Computed properties of Li2CdSnS3Te (Cm)

This crystal was modelled from Ag2CdSnS3Te (Cm) by replacing Ag by Li.

Method
Structure relaxed by r2SCAN in our DFT code. Also run on that structure: the hybrid HSE06 (VASP). Relaxed separately: PBEsol (our DFT code) and the machine-learned potential PET-MAD-S 1.6.

Computing times, on virtual CPUs of a shared AMD EPYC server
Method | k-points | One run
r2SCAN (our DFT code) | 7×7×6 | 3.8 min on 1 CPU
PBEsol (our DFT code) | 7×7×6 | 2.3 min on 1 CPU
r2SCAN+SOC (our DFT code) | 7×7×6 | 6.3 min on 2 CPUs
HSE06 (VASP) | 6×6×6 | not given
PET-MAD-S 1.6 | n/a | 1 s on 1 CPU
One run is the wall time to compute the 8-atom cell from scratch, at fixed geometry with those k-points, plus any analysis of its bands, orbitals and charges, which differs between methods. HSE06 (VASP) takes its exact exchange from every second k-point along each axis.

Spin-orbit coupling is left out of the properties listed below, though the crystal holds Te. The formation energy's elemental references include the S8 molecule.

Structure
The crystal is monoclinic, Cm (No. 8), with a = 8.359 Å, b = 8.164 Å, c = 7.139 Å, β = 125.0°. Its sites are S 2a (0.137, 0, 0.284), 4b (0.144, 0.236, 0.785); Li 4b (0.499, 0.281, 0.999); Cd 2a (0.509, 0, 0.542); Sn 2a (0.026, 0, 0.530); Te 2a (0.629, 0, 0.245). Li has 3 S at 2.44 to 2.46 and 1 Te at 2.71 Å; Cd has 3 S at 2.55 to 2.59 and 1 Te at 2.81 Å; Sn has 3 S at 2.41 to 2.43 and 1 Te at 2.72 Å.

Stability
At 0 K, r2SCAN finds no imaginary vibration at the zone centre.

Properties
Property | r2SCAN | HSE06 | PBEsol | PET-MAD-S 1.6
Band gap (eV) | 1.65 | 2.19 | 1.16 | n/a
Formation energy (eV/atom) | −0.923 | n/a | −0.768 | −0.935
Volume per atom (Å³) | 24.93 | n/a | 24.26 | 24.88
Bulk modulus (GPa) | n/a | n/a | n/a | 37
Harmonic-mean electron mass (m_e) | 0.238 | n/a | n/a | n/a
Highest TO phonon at Γ (cm⁻¹) | 361 | n/a | 376 | 366

In r2SCAN the gap is nearly direct; the valence edge is mainly Te p and S p.